Relaxed structures: HfNiSi

The amount of Zr in HfNiSi was varied, by putting it in place of one Hf atom (10-fold site) in cells of 36 and 12 atoms. In each cell the atoms and the lattice relaxed.

HfNiSi (R-3m), relaxed in HSE06:
{"group": "R-3m", "cell": {"a": 4.084, "c": 40.441}, "sites": [["Hf", "6c", 0, 0, 0.0593], ["Hf", "6c", 0, 0, 0.1946], ["Ni", "6c", 0, 0, 0.1217], ["Ni", "6c", 0, 0, 0.3702], ["Si", "6c", 0, 0, 0.3129], ["Si", "6c", 0, 0, 0.4323]]}

HfNiSi (R-3m), relaxed in r2SCAN0+SOC:
{"group": "R-3m", "cell": {"a": 4.062, "c": 40.322}, "sites": [["Hf", "6c", 0, 0, 0.0593], ["Hf", "6c", 0, 0, 0.1947], ["Ni", "6c", 0, 0, 0.1215], ["Ni", "6c", 0, 0, 0.3702], ["Si", "6c", 0, 0, 0.3132], ["Si", "6c", 0, 0, 0.4323]]}

Zr substituting for Hf (10-fold site) in HfNiSi (R-3m), 8.33% Zr, relaxed in HSE06 (doubtful: the cells may differ in a second way, such as a distortion that only some of them made, so their differences needn't come from the stated change):
36
Lattice="0 -7.0847 0.1192 -6.153 -3.5423 0.0596 0 2.5894 -13.4655" pbc="T T T"
Si -4.102 0.015 -12.599
Si 0 0.015 -12.598
Si -2.051 -3.527 -12.539
Ni -4.101 -2.348 -11.903
Ni 0 -2.348 -11.905
Ni -2.052 -5.89 -11.843
Hf -4.102 -4.695 -10.968
Hf 0 -4.695 -10.967
Hf -2.051 -1.153 -11.027
Si -4.102 -2.297 -9.403
Si 0 -2.297 -9.403
Si -2.051 -5.84 -9.344
Ni -2.051 -1.099 -8.504
Ni -4.102 -4.641 -8.445
Ni 0 -4.64 -8.445
Hf -2.051 -3.45 -7.782
Hf 0 0.093 -7.843
Hf -4.102 -6.992 -7.722
Hf -2.049 -1.044 -5.565
Hf -4.104 -4.586 -5.505
Hf 0 -4.589 -5.505
Ni 0 0.146 -4.906
Ni -4.102 -6.939 -4.786
Ni -2.051 -3.397 -4.845
Si -2.057 -5.737 -3.888
Si -4.096 -2.195 -3.948
Si 0 -2.204 -3.947
Zr 0 0.201 -2.377
Hf -4.103 -6.885 -2.261
Hf -2.05 -3.343 -2.32
Ni -2.055 -5.689 -1.379
Ni 0 -2.15 -1.438
Ni -4.098 -2.147 -1.438
Si -2.058 -8.057 -0.683
Si -4.095 -4.515 -0.742
Si 0 -4.503 -0.744

Zr substituting for Hf (10-fold site) in HfNiSi (R-3m), 8.33% Zr, relaxed in PBEsol:
36
Lattice="0 -7.043 0.0073 -6.1013 -3.5215 0.0036 0 2.3617 -13.4177" pbc="T T T"
Si -4.067 -7.04 -12.576
Si -2.034 -3.519 -12.58
Si 0 0.002 -12.583
Ni -2.034 -5.866 -11.905
Ni -4.068 -2.344 -11.908
Ni 0 -2.345 -11.908
Hf -4.068 -4.692 -11.003
Hf 0 -4.692 -11.003
Hf -2.034 -1.17 -11.007
Si -2.034 -5.864 -9.406
Si -4.067 -2.342 -9.409
Si 0 -2.342 -9.409
Ni -4.067 -4.689 -8.492
Ni 0 -4.689 -8.492
Ni -2.034 -1.168 -8.496
Hf -4.068 -7.036 -7.796
Hf -2.034 -3.515 -7.8
Hf 0 0.007 -7.805
Hf -4.069 -4.687 -5.609
Hf 0 -4.69 -5.608
Hf -2.032 -1.165 -5.612
Ni -4.068 -7.035 -4.915
Ni -2.034 -3.514 -4.919
Ni 0 0.008 -4.928
Si -2.041 -5.856 -4.004
Si -4.06 -2.335 -4.007
Si 0 -2.348 -4.007
Hf -4.068 -7.032 -2.4
Hf -2.034 -3.511 -2.404
Zr 0 0.011 -2.406
Ni -2.038 -5.856 -1.491
Ni -4.063 -2.334 -1.495
Ni 0 -2.342 -1.495
Si -4.06 -4.688 -0.82
Si 0 -4.675 -0.82
Si -2.041 -1.167 -0.823

Zr substituting for Hf (10-fold site) in HfNiSi (R-3m), 8.33% Zr, relaxed in r2SCAN (doubtful: the cells may differ in a second way, such as a distortion that only some of them made, so their differences needn't come from the stated change):
36
Lattice="0 -7.0733 0.1001 -6.1436 -3.5366 0.05 0 2.5486 -13.4894" pbc="T T T"
Si -2.048 -3.527 -12.575
Si -4.096 0.01 -12.625
Si 0 0.01 -12.623
Ni -2.048 -5.881 -11.87
Ni -4.095 -2.344 -11.92
Ni 0 -2.345 -11.923
Hf -4.096 -4.692 -10.989
Hf 0 -4.692 -10.989
Hf -2.048 -1.156 -11.039
Si -2.048 -5.84 -9.364
Si -4.096 -2.304 -9.414
Si 0 -2.304 -9.414
Ni -4.096 -4.646 -8.465
Ni 0 -4.645 -8.465
Ni -2.048 -1.109 -8.515
Hf -2.048 -3.459 -7.792
Hf 0 0.078 -7.843
Hf -4.096 -6.996 -7.742
Hf -4.098 -4.601 -5.551
Hf 0 -4.605 -5.55
Hf -2.046 -1.064 -5.601
Ni -2.048 -3.415 -4.879
Ni 0 0.121 -4.936
Ni -4.096 -6.952 -4.829
Si -4.086 -2.216 -3.984
Si 0 -2.231 -3.983
Si -2.058 -5.752 -3.934
Hf -2.047 -3.369 -2.351
Zr 0 0.168 -2.398
Hf -4.096 -6.906 -2.301
Ni -4.089 -2.178 -1.46
Ni 0 -2.186 -1.459
Ni -2.055 -5.715 -1.41
Si -4.085 -4.54 -0.755
Si 0 -4.524 -0.757
Si -2.058 -8.077 -0.705

Zr substituting for Hf (10-fold site) in HfNiSi (R-3m), 8.33% Zr, relaxed in r2SCAN0+SOC (doubtful: the cells may differ in a second way, such as a distortion that only some of them made, so their differences needn't come from the stated change):
36
Lattice="0 -7.0461 0.1069 -6.114 -3.523 0.0535 0 2.5525 -13.4383" pbc="T T T"
Si -4.076 0.016 -12.587
Si 0 0.017 -12.586
Si -2.038 -3.507 -12.534
Ni -4.075 -2.335 -11.881
Ni 0 -2.336 -11.883
Ni -2.039 -5.858 -11.827
Hf -4.076 -4.671 -10.953
Hf 0 -4.67 -10.953
Hf -2.038 -1.148 -11.006
Si -4.076 -2.29 -9.391
Si 0 -2.29 -9.391
Si -2.038 -5.813 -9.337
Ni -2.038 -1.1 -8.496
Ni -4.076 -4.623 -8.443
Ni 0 -4.623 -8.443
Hf -2.038 -3.439 -7.778
Hf 0 0.084 -7.833
Hf -4.076 -6.962 -7.725
Hf -2.036 -1.053 -5.556
Hf -4.078 -4.576 -5.503
Hf 0 -4.579 -5.502
Ni 0 0.13 -4.898
Ni -4.076 -6.916 -4.786
Ni -2.038 -3.393 -4.839
Si -2.046 -5.722 -3.894
Si -4.068 -2.199 -3.948
Si 0 -2.212 -3.947
Zr 0 0.178 -2.376
Hf -4.076 -6.869 -2.272
Hf -2.038 -3.346 -2.326
Ni -2.044 -5.68 -1.39
Ni -4.07 -2.156 -1.443
Ni 0 -2.163 -1.442
Si -2.047 -8.039 -0.682
Si -4.067 -4.515 -0.736
Si 0 -4.501 -0.738

Zr substituting for Hf (10-fold site) in HfNiSi (R-3m), 25% Zr, relaxed in HSE06 (doubtful):
12
Lattice="2.0445 3.5412 0 4.089 0 0 -2.0445 -1.1804 -13.4924" pbc="T T T"
Si 0 0 -12.662
Ni 2.044 1.18 -11.992
Hf 4.089 2.361 -11.088
Si 2.044 1.18 -9.484
Ni 4.089 2.361 -8.565
Hf 0 0 -7.878
Hf 4.089 2.361 -5.619
Ni 0 0 -4.94
Si 2.044 1.18 -4.023
Zr 0 0 -2.405
Ni 2.044 1.18 -1.484
Si 4.089 2.361 -0.814

Zr substituting for Hf (10-fold site) in HfNiSi (R-3m), 25% Zr, relaxed in PBEsol:
12
Lattice="2.0357 3.526 0 4.0715 0 0 -2.0357 -1.1753 -13.4214" pbc="T T T"
Si 0 0 -12.584
Ni 2.036 1.175 -11.909
Hf 4.071 2.351 -11.011
Si 2.036 1.175 -9.414
Ni 4.071 2.351 -8.501
Hf 0 0 -7.809
Hf 4.071 2.351 -5.62
Ni 0 0 -4.938
Si 2.036 1.175 -4.028
Zr 0 0 -2.41
Ni 2.036 1.175 -1.49
Si 4.071 2.351 -0.815

Zr substituting for Hf (10-fold site) in HfNiSi (R-3m), 25% Zr, relaxed in r2SCAN:
12
Lattice="2.0431 3.5388 0 4.0862 0 0 -2.0431 -1.1796 -13.5204" pbc="T T T"
Si 0 0 -12.684
Ni 2.043 1.18 -12.002
Hf 4.086 2.359 -11.098
Si 2.043 1.18 -9.489
Ni 4.086 2.359 -8.576
Hf 0 0 -7.88
Hf 4.086 2.359 -5.653
Ni 0 0 -4.965
Si 2.043 1.18 -4.058
Zr 0 0 -2.42
Ni 2.043 1.18 -1.491
Si 4.086 2.359 -0.808

Zr substituting for Hf (10-fold site) in HfNiSi (R-3m), 25% Zr, relaxed in r2SCAN0+SOC:
12
Lattice="2.0341 3.5231 0 4.0682 0 0 -2.0341 -1.1744 -13.4596" pbc="T T T"
Si 0 0 -12.638
Ni 2.034 1.174 -11.959
Hf 4.068 2.349 -11.061
Si 2.034 1.174 -9.462
Ni 4.068 2.349 -8.553
Hf 0 0 -7.865
Hf 4.068 2.349 -5.605
Ni 0 0 -4.924
Si 2.034 1.174 -4.018
Zr 0 0 -2.397
Ni 2.034 1.174 -1.478
Si 4.068 2.349 -0.798
